Sb4GaP4As (Imm2)

This crystal was modelled from In4GaP4As (Imm2; itself made from InP by substitution) by replacing In by Sb.

r2SCAN: meta-GGA DFT (our DFT code), gave the structure
PBEsol: plane-wave DFT (our DFT code), relaxed for itself
PET-OMat-S: machine-learned potential, relaxed for itself

Computing times, on virtual CPUs of a shared Intel Xeon server
Method | k-points | One run
r2SCAN (our DFT code) | 8×8×8 | 4.5 min on 4 CPUs
r2SCAN (VASP) | 8×8×8 | not given
PBEsol (our DFT code) | 8×8×8 | 4.3 min on 2 CPUs
r2SCAN+SOC (our DFT code) | 8×8×8 | 7.8 min on 4 CPUs
HSE12s (our DFT code) | 4×4×4 | 5.2 min on 2 CPUs
HSE06 (our DFT code) | 4×4×4 | 5 min on 2 CPUs
PET-OMat-S | n/a | under 1 s on 1 CPU
One run is the wall time to compute the 10-atom cell from scratch, at fixed geometry with those k-points, plus any analysis of its bands, orbitals and charges, which differs between methods.

The cell's proportions changed by 32% as it relaxed. A machine-learned potential finds that this structure, once disturbed, distorts and gains at least 201 meV per atom. The formation energy's elemental references include orthorhombic P. The density of states is a broadened average over interpolated bands, and can be 20% or more from the value at the Fermi level itself.

Method | Formation energy (eV/atom) | Volume per atom (Å³) | Density of states at E_F (states/eV per atom)
r2SCAN | 0.254 | 26.61 | 0.31
PBEsol | 0.250 | 25.89 | 0.33
PET-OMat-S | 0.245 | 27.58 | n/a

It has no band gap in r2SCAN.

At 0 K, PET-OMat-S finds it unstable, with imaginary vibration at the zone centre (down to 52i cm⁻¹). In r2SCAN it is unstable against its elements.

data_Sb4GaP4As
_symmetry_space_group_name_H-M 'Imm2'
_symmetry_Int_Tables_number 44
_cell_length_a 3.846
_cell_length_b 3.866
_cell_length_c 35.795
_cell_angle_alpha 90
_cell_angle_beta 90
_cell_angle_gamma 90
loop_
_atom_site_label
_atom_site_fract_x
_atom_site_fract_y
_atom_site_fract_z
P1 0 0.5 0.3512
P2 0 0.5 0.1372
P3 0.5 0 0.061
P4 0.5 0 0.4541
Ga1 0 0 0.599
As1 0.5 0 0.2459
Sb1 0 0 0.0105
Sb2 0 0 0.4034
Sb3 0 0 0.8005
Sb4 0 0 0.187